Relaxed structures: Sr3Ag8In3

One point defect at a time was put into Sr3Ag8In3: In-on-Ag antisite (6-fold site); In vacancy (next to 4 Ag and 4 In); In vacancy (next to 6 Ag and 2 In). The perfect cell has 28 atoms. Its lattice was held, and the atoms relaxed.

Sr3Ag8In3 (C2/m), relaxed in r2SCAN:
{"group": "C2/m", "cell": {"a": 15.003, "b": 9.906, "c": 4.764, "beta": 108.51}, "sites": [["Ag", "8j", 0.1364, 0.2833, 0.1365], ["Ag", "8j", 0.1691, 0.141, 0.669], ["In", "2b", 0, 0.5, 0], ["In", "4h", 0, 0.2881, 0.5], ["Sr", "2a", 0, 0, 0], ["Sr", "4i", 0.2024, 0.5, 0.7024]]}

Sr3Ag8In3 (C2/m), relaxed in PBEsol:
{"group": "C2/m", "cell": {"a": 14.812, "b": 9.776, "c": 4.722, "beta": 108.59}, "sites": [["Ag", "8j", 0.1348, 0.2833, 0.1347], ["Ag", "8j", 0.1708, 0.142, 0.6709], ["In", "2b", 0, 0.5, 0], ["In", "4h", 0, 0.2865, 0.5], ["Sr", "2a", 0, 0, 0], ["Sr", "4i", 0.2029, 0.5, 0.703]]}

A neutral In-on-Ag antisite (6-fold site) in Sr3Ag8In3 (C2/m), 28-atom cell, relaxed in r2SCAN:
28
Lattice="-2.3818 4.953 7.1136 -2.3818 -4.953 7.1136 9.5272 0 0" pbc="T T T"
Ag 2.388 -1.415 2.401
Ag 7.144 -1.418 2.425
Ag 2.362 1.364 2.357
Ag 7.172 1.361 2.369
Sr 0.008 -0.006 4.227
Sr 4.759 -0.042 4.246
Ag 2.39 2.139 5.131
Ag 7.132 2.145 5.129
Ag 2.37 -2.158 5.187
Ag 7.15 -2.139 5.187
In -0.029 -2.067 7.098
In 4.797 -2.095 7.101
In 2.394 -0.003 7.1
In 7.14 0.036 7.107
In 0.009 2.078 7.098
In 4.754 2.099 7.118
Sr -2.374 4.936 7.107
Sr 2.368 4.904 7.08
Ag -2.381 -2.15 9.033
Ag 2.385 2.145 9.039
Ag -2.38 2.163 9.061
In 2.384 -2.184 9.233
Sr -0.037 0.054 10.002
Sr 4.798 0.06 9.995
Ag -2.385 -1.405 11.811
Ag -2.389 1.396 11.834
Ag 2.379 1.439 11.802
Ag 2.379 -1.33 11.901

A neutral In-on-Ag antisite (6-fold site) in Sr3Ag8In3 (C2/m), 28-atom cell, relaxed in PBEsol:
28
Lattice="-2.3611 4.8882 7.0193 -2.3611 -4.8882 7.0193 9.4443 0 0" pbc="T T T"
Ag 7.114 1.345 2.347
Ag 2.336 1.352 2.341
Ag 2.375 -1.406 2.387
Ag 7.075 -1.41 2.416
Sr 0.008 -0.008 4.16
Sr 4.717 -0.044 4.186
Ag 2.345 -2.129 5.132
Ag 7.091 -2.107 5.141
Ag 2.376 2.106 5.078
Ag 7.064 2.117 5.067
In 4.756 -2.076 7.001
In -0.031 -2.046 7.002
In 2.372 -0.01 7.003
In 7.078 0.043 7.012
In 0.006 2.063 7
In 4.717 2.075 7.032
Sr 2.345 4.842 6.984
Sr -2.35 4.871 7.011
Ag -2.361 -2.113 8.888
Ag -2.358 2.137 8.93
Ag 2.364 2.106 8.889
In 2.364 -2.158 9.125
Sr -0.037 0.053 9.878
Sr 4.758 0.054 9.875
Ag -2.361 -1.402 11.629
Ag 2.36 1.441 11.613
Ag -2.369 1.378 11.662
Ag 2.357 -1.296 11.756

A neutral In vacancy (next to 4 Ag and 4 In) in Sr3Ag8In3 (C2/m), 28-atom cell, relaxed in r2SCAN:
{"group": "C2/m", "cell": {"a": 15.003, "b": 9.906, "c": 9.527, "beta": 108.51}, "sites": [["Ag", "8j", 0.123, 0.2878, 0.5616], ["Ag", "8j", 0.135, 0.2809, 0.0678], ["Ag", "8j", 0.1676, 0.1424, 0.8317], ["Ag", "8j", 0.1761, 0.1446, 0.3408], ["In", "2b", 0, 0.5, 0], ["In", "8j", 0.0024, 0.2916, 0.2542], ["Sr", "2a", 0, 0, 0], ["Sr", "2c", 0, 0, 0.5], ["Sr", "4i", 0.2017, 0.5, 0.8521], ["Sr", "4i", 0.2025, 0.5, 0.3493]]}

A neutral In vacancy (next to 4 Ag and 4 In) in Sr3Ag8In3 (C2/m), 28-atom cell, relaxed in PBEsol:
{"group": "C2/m", "cell": {"a": 14.812, "b": 9.776, "c": 9.444, "beta": 108.59}, "sites": [["Ag", "8j", 0.1164, 0.2931, 0.5585], ["Ag", "8j", 0.1348, 0.2796, 0.0674], ["Ag", "8j", 0.169, 0.1438, 0.8298], ["Ag", "8j", 0.1814, 0.1486, 0.3461], ["In", "2b", 0, 0.5, 0], ["In", "8j", 0.0031, 0.2878, 0.2502], ["Sr", "2a", 0, 0, 0], ["Sr", "2c", 0, 0, 0.5], ["Sr", "4i", 0.2019, 0.5, 0.3486], ["Sr", "4i", 0.2023, 0.5, 0.8527]]}

A neutral In vacancy (next to 6 Ag and 2 In) in Sr3Ag8In3 (C2/m), 28-atom cell, relaxed in r2SCAN:
27
Lattice="-2.3818 4.953 7.1136 -2.3818 -4.953 7.1136 9.5272 0 0" pbc="T T T"
Ag 2.381 1.352 2.337
Ag 2.38 -1.454 2.381
Ag 7.148 -1.368 2.407
Ag 7.145 1.409 2.377
Sr 4.755 -0.012 4.215
Sr 0.006 0.024 4.271
Ag 2.413 2.139 5.103
Ag 7.12 2.139 5.146
Ag 2.378 -2.164 5.216
Ag 7.151 -2.141 5.193
In 0 -2.057 7.114
In 4.764 -2.028 7.114
In -2.325 0.069 7.129
In 2.325 0.069 7.098
In 4.764 2.081 7.114
Sr -2.358 4.91 7.115
Sr 2.358 4.91 7.112
Ag -2.378 -2.164 9.012
Ag 2.376 -2.141 9.034
Ag -2.413 2.139 9.124
Ag 2.407 2.139 9.082
Sr -0.006 0.024 9.957
Sr 4.772 -0.012 10.012
Ag -2.38 -1.454 11.846
Ag 2.379 -1.368 11.821
Ag 2.382 1.409 11.85
Ag -2.381 1.352 11.89

A neutral In vacancy (next to 6 Ag and 2 In) in Sr3Ag8In3 (C2/m), 28-atom cell, relaxed in PBEsol:
27
Lattice="-2.3611 4.8882 7.0193 -2.3611 -4.8882 7.0193 9.4443 0 0" pbc="T T T"
Ag 2.361 1.339 2.331
Ag 2.361 -1.447 2.355
Ag 7.083 -1.359 2.395
Ag 7.082 1.4 2.364
Sr 4.711 -0.008 4.15
Sr 0.008 0.019 4.195
Ag 7.09 -2.105 5.146
Ag 2.392 2.112 5.055
Ag 7.057 2.108 5.094
Ag 2.357 -2.127 5.156
In 0 -2.056 7.019
In 4.722 -2.006 7.019
In -2.276 0.076 7.036
In 2.276 0.076 7.003
In 4.722 2.061 7.019
Sr -2.329 4.844 7.021
Sr 2.329 4.844 7.018
Ag -2.357 -2.127 8.883
Ag 2.355 -2.105 8.892
Ag 2.387 2.108 8.945
Ag -2.392 2.112 8.983
Sr -0.008 0.019 9.844
Sr 4.733 -0.008 9.889
Ag 2.361 -1.359 11.643
Ag -2.361 -1.447 11.684
Ag -2.361 1.339 11.708
Ag 2.363 1.4 11.675
